Relaxed structures: PtPd12Sn3

In PtPd12Sn3, one Pd atom in 24 (site 2 of 5) was replaced by Ni, Cu or Zn. All runs used one cell of 32 atoms, in which the atoms and the lattice relaxed.

PtPd12Sn3 (P4/mmm), relaxed in r2SCAN (our DFT code):
{"group": "P4/mmm", "cell": {"a": 4.018, "c": 15.615}, "sites": [["Pd", "1a", 0, 0, 0], ["Pd", "1b", 0, 0, 0.5], ["Pd", "2g", 0, 0, 0.2464], ["Pd", "4i", 0, 0.5, 0.1226], ["Pd", "4i", 0, 0.5, 0.3726], ["Pt", "1c", 0.5, 0.5, 0], ["Sn", "1d", 0.5, 0.5, 0.5], ["Sn", "2h", 0.5, 0.5, 0.245]]}

PtPd12Sn3 (P4/mmm), relaxed in PBEsol (our DFT code):
{"group": "P4/mmm", "cell": {"a": 3.982, "c": 15.555}, "sites": [["Pd", "1a", 0, 0, 0], ["Pd", "1b", 0, 0, 0.5], ["Pd", "2g", 0, 0, 0.2464], ["Pd", "4i", 0, 0.5, 0.1221], ["Pd", "4i", 0, 0.5, 0.3727], ["Pt", "1c", 0.5, 0.5, 0], ["Sn", "1d", 0.5, 0.5, 0.5], ["Sn", "2h", 0.5, 0.5, 0.2455]]}

PtPd12Sn3 (P4/mmm), relaxed in BEEF-vdW (VASP):
{"group": "P4/mmm", "cell": {"a": 4.085, "c": 15.91}, "sites": [["Pd", "1a", 0, 0, 0], ["Pd", "1b", 0, 0, 0.5], ["Pd", "2g", 0, 0, 0.2466], ["Pd", "4i", 0, 0.5, 0.1226], ["Pd", "4i", 0, 0.5, 0.3726], ["Pt", "1c", 0.5, 0.5, 0], ["Sn", "1d", 0.5, 0.5, 0.5], ["Sn", "2h", 0.5, 0.5, 0.2447]]}

PtPd12Sn3 (P4/mmm), relaxed in HSE06 (our DFT code):
{"group": "P4/mmm", "cell": {"a": 3.992, "c": 15.776}, "sites": [["Pd", "1a", 0, 0, 0], ["Pd", "1b", 0, 0, 0.5], ["Pd", "2g", 0, 0, 0.2472], ["Pd", "4i", 0, 0.5, 0.1233], ["Pd", "4i", 0, 0.5, 0.3726], ["Pt", "1c", 0.5, 0.5, 0], ["Sn", "1d", 0.5, 0.5, 0.5], ["Sn", "2h", 0.5, 0.5, 0.2433]]}

Ni substituting for Pd (site 2 of 5) in PtPd12Sn3 (P4/mmm), 1 in 24, relaxed in r2SCAN (our DFT code):
{"group": "I4/mmm", "cell": {"a": 5.668, "c": 31.122}, "sites": [["Ni", "2a", 0, 0, 0], ["Pd", "2b", 0, 0, 0.5], ["Pd", "4e", 0, 0, 0.1262], ["Pd", "4e", 0, 0, 0.2499], ["Pd", "4e", 0, 0, 0.3745], ["Pd", "16m", 0.2468, 0.2468, 0.062], ["Pd", "16m", 0.2497, 0.2497, 0.3117], ["Pt", "4d", 0, 0.5, 0.25], ["Sn", "4c", 0, 0.5, 0], ["Sn", "8g", 0, 0.5, 0.1267]]}

Ni substituting for Pd (site 2 of 5) in PtPd12Sn3 (P4/mmm), 1 in 24, relaxed in PBEsol (our DFT code):
{"group": "I4/mmm", "cell": {"a": 5.617, "c": 31.036}, "sites": [["Ni", "2a", 0, 0, 0], ["Pd", "2b", 0, 0, 0.5], ["Pd", "4e", 0, 0, 0.1262], ["Pd", "4e", 0, 0, 0.2499], ["Pd", "4e", 0, 0, 0.3744], ["Pd", "16m", 0.2471, 0.2471, 0.0621], ["Pd", "16m", 0.2497, 0.2497, 0.3115], ["Pt", "4d", 0, 0.5, 0.25], ["Sn", "4c", 0, 0.5, 0], ["Sn", "8g", 0, 0.5, 0.1265]]}

Ni substituting for Pd (site 2 of 5) in PtPd12Sn3 (P4/mmm), 1 in 24, relaxed in BEEF-vdW (VASP):
{"group": "I4/mmm", "cell": {"a": 5.764, "c": 31.7}, "sites": [["Ni", "2a", 0, 0, 0], ["Pd", "2b", 0, 0, 0.5], ["Pd", "4e", 0, 0, 0.1262], ["Pd", "4e", 0, 0, 0.2499], ["Pd", "4e", 0, 0, 0.3746], ["Pd", "16m", 0.2469, 0.2469, 0.062], ["Pd", "16m", 0.2496, 0.2496, 0.3117], ["Pt", "4d", 0, 0.5, 0.25], ["Sn", "4c", 0, 0.5, 0], ["Sn", "8g", 0, 0.5, 0.1268]]}

Ni substituting for Pd (site 2 of 5) in PtPd12Sn3 (P4/mmm), 1 in 24, relaxed in HSE06 (our DFT code):
{"group": "I4/mmm", "cell": {"a": 5.651, "c": 31.204}, "sites": [["Ni", "2a", 0, 0, 0], ["Pd", "2b", 0, 0, 0.5], ["Pd", "4e", 0, 0, 0.1263], ["Pd", "4e", 0, 0, 0.2495], ["Pd", "4e", 0, 0, 0.3752], ["Pd", "16m", 0.2466, 0.2466, 0.062], ["Pd", "16m", 0.2489, 0.2489, 0.3121], ["Pt", "4d", 0, 0.5, 0.25], ["Sn", "4c", 0, 0.5, 0], ["Sn", "8g", 0, 0.5, 0.1273]]}

Cu substituting for Pd (site 2 of 5) in PtPd12Sn3 (P4/mmm), 1 in 24, relaxed in r2SCAN (our DFT code):
{"group": "I4/mmm", "cell": {"a": 5.68, "c": 31.088}, "sites": [["Cu", "2a", 0, 0, 0], ["Pd", "2b", 0, 0, 0.5], ["Pd", "4e", 0, 0, 0.1256], ["Pd", "4e", 0, 0, 0.2499], ["Pd", "4e", 0, 0, 0.3749], ["Pd", "16m", 0.2471, 0.2471, 0.0617], ["Pd", "16m", 0.2497, 0.2497, 0.3118], ["Pt", "4d", 0, 0.5, 0.25], ["Sn", "4c", 0, 0.5, 0], ["Sn", "8g", 0, 0.5, 0.1274]]}

Cu substituting for Pd (site 2 of 5) in PtPd12Sn3 (P4/mmm), 1 in 24, relaxed in PBEsol (our DFT code):
{"group": "I4/mmm", "cell": {"a": 5.636, "c": 30.913}, "sites": [["Cu", "2a", 0, 0, 0], ["Pd", "2b", 0, 0, 0.5], ["Pd", "4e", 0, 0, 0.1258], ["Pd", "4e", 0, 0, 0.2499], ["Pd", "4e", 0, 0, 0.3746], ["Pd", "16m", 0.2474, 0.2474, 0.0619], ["Pd", "16m", 0.2497, 0.2497, 0.3115], ["Pt", "4d", 0, 0.5, 0.25], ["Sn", "4c", 0, 0.5, 0], ["Sn", "8g", 0, 0.5, 0.1273]]}

Cu substituting for Pd (site 2 of 5) in PtPd12Sn3 (P4/mmm), 1 in 24, relaxed in BEEF-vdW (VASP):
{"group": "I4/mmm", "cell": {"a": 5.782, "c": 31.608}, "sites": [["Cu", "2a", 0, 0, 0], ["Pd", "2b", 0, 0, 0.5], ["Pd", "4e", 0, 0, 0.1256], ["Pd", "4e", 0, 0, 0.2499], ["Pd", "4e", 0, 0, 0.3749], ["Pd", "16m", 0.2473, 0.2473, 0.0618], ["Pd", "16m", 0.2497, 0.2497, 0.3118], ["Pt", "4d", 0, 0.5, 0.25], ["Sn", "4c", 0, 0.5, 0], ["Sn", "8g", 0, 0.5, 0.1275]]}

Zn substituting for Pd (site 2 of 5) in PtPd12Sn3 (P4/mmm), 1 in 24, relaxed in r2SCAN (our DFT code):
{"group": "I4/mmm", "cell": {"a": 5.706, "c": 30.943}, "sites": [["Pd", "2b", 0, 0, 0.5], ["Pd", "4e", 0, 0, 0.1255], ["Pd", "4e", 0, 0, 0.2499], ["Pd", "4e", 0, 0, 0.3752], ["Pd", "16m", 0.2469, 0.2469, 0.0615], ["Pd", "16m", 0.2496, 0.2496, 0.3118], ["Pt", "4d", 0, 0.5, 0.25], ["Sn", "4c", 0, 0.5, 0], ["Sn", "8g", 0, 0.5, 0.128], ["Zn", "2a", 0, 0, 0]]}

Zn substituting for Pd (site 2 of 5) in PtPd12Sn3 (P4/mmm), 1 in 24, relaxed in PBEsol (our DFT code):
{"group": "I4/mmm", "cell": {"a": 5.66, "c": 30.785}, "sites": [["Pd", "2b", 0, 0, 0.5], ["Pd", "4e", 0, 0, 0.1256], ["Pd", "4e", 0, 0, 0.2499], ["Pd", "4e", 0, 0, 0.3749], ["Pd", "16m", 0.2473, 0.2473, 0.0617], ["Pd", "16m", 0.2496, 0.2496, 0.3115], ["Pt", "4d", 0, 0.5, 0.25], ["Sn", "4c", 0, 0.5, 0], ["Sn", "8g", 0, 0.5, 0.1279], ["Zn", "2a", 0, 0, 0]]}

Zn substituting for Pd (site 2 of 5) in PtPd12Sn3 (P4/mmm), 1 in 24, relaxed in BEEF-vdW (VASP):
{"group": "I4/mmm", "cell": {"a": 5.808, "c": 31.452}, "sites": [["Pd", "2b", 0, 0, 0.5], ["Pd", "4e", 0, 0, 0.1255], ["Pd", "4e", 0, 0, 0.2499], ["Pd", "4e", 0, 0, 0.3752], ["Pd", "16m", 0.2469, 0.2469, 0.0616], ["Pd", "16m", 0.2495, 0.2495, 0.3118], ["Pt", "4d", 0, 0.5, 0.25], ["Sn", "4c", 0, 0.5, 0], ["Sn", "8g", 0, 0.5, 0.128], ["Zn", "2a", 0, 0, 0]]}

Zn substituting for Pd (site 2 of 5) in PtPd12Sn3 (P4/mmm), 1 in 24, relaxed in HSE06 (our DFT code):
{"group": "I4/mmm", "cell": {"a": 5.69, "c": 31.038}, "sites": [["Pd", "2b", 0, 0, 0.5], ["Pd", "4e", 0, 0, 0.1251], ["Pd", "4e", 0, 0, 0.25], ["Pd", "4e", 0, 0, 0.3754], ["Pd", "16m", 0.247, 0.247, 0.0613], ["Pd", "16m", 0.2498, 0.2498, 0.3121], ["Pt", "4d", 0, 0.5, 0.25], ["Sn", "4c", 0, 0.5, 0], ["Sn", "8g", 0, 0.5, 0.1288], ["Zn", "2a", 0, 0, 0]]}
